Cd2SnS2Se (I4mm)

This crystal was modelled from Pb2SnS2Se (I4mm; itself made from PbS by substitution) by replacing Pb by Cd.

How was it computed?
We optimised the atoms and lattice with plane-wave r2SCAN in our DFT code, keeping the symmetry. For comparison we relaxed it with PBEsol (our DFT code) and the machine-learned potential SevenNet-l3i5.

Computing times, on virtual CPUs of a shared Intel Xeon (Granite Rapids) server
Method | k-points | One run
r2SCAN (our DFT code) | 9×9×9 | 4.1 min on 1 CPU
r2SCAN (VASP) | 9×9×9 | not given
PBEsol (our DFT code) | 9×9×9 | 2.3 min on 1 CPU
SevenNet-l3i5 | n/a | under 1 s on 1 CPU
One run is the wall time to compute the 6-atom cell from scratch, at fixed geometry with those k-points, plus any analysis of its bands, orbitals and charges, which differs between methods.

The formation energy's elemental references include the S8 molecule. The density of states is a broadened average over interpolated bands, and can be 20% or more from the value at the Fermi level itself.

Where are the atoms?
The crystal is tetragonal, I4mm (No. 107), with a = 4.001 Å, c = 16.937 Å. Its sites are S 2a (0, 0, 0.1664), 2a (0, 0, 0.8297); Se 2a (0, 0, 0.5065); Sn 2a (0, 0, 0.3269); Cd 2a (0, 0, 0.0019), 2a (0, 0, 0.6686).

What is known of its stability?
At 0 K, SevenNet-l3i5 finds no imaginary vibration in a supercell of 24 atoms.

What does the calculation predict?
Property | Method and value
Formation energy (eV/atom) | r2SCAN gives −0.594, PBEsol gives −0.494, SevenNet-l3i5 gives −0.460
Volume per atom (Å³) | r2SCAN gives 22.59, PBEsol gives 21.85, SevenNet-l3i5 gives 23.17
Bulk modulus (GPa) | SevenNet-l3i5 gives 53
Density of states at E_F (states/eV per atom) | r2SCAN gives 0.12, PBEsol gives 0.17

It has no band gap in r2SCAN.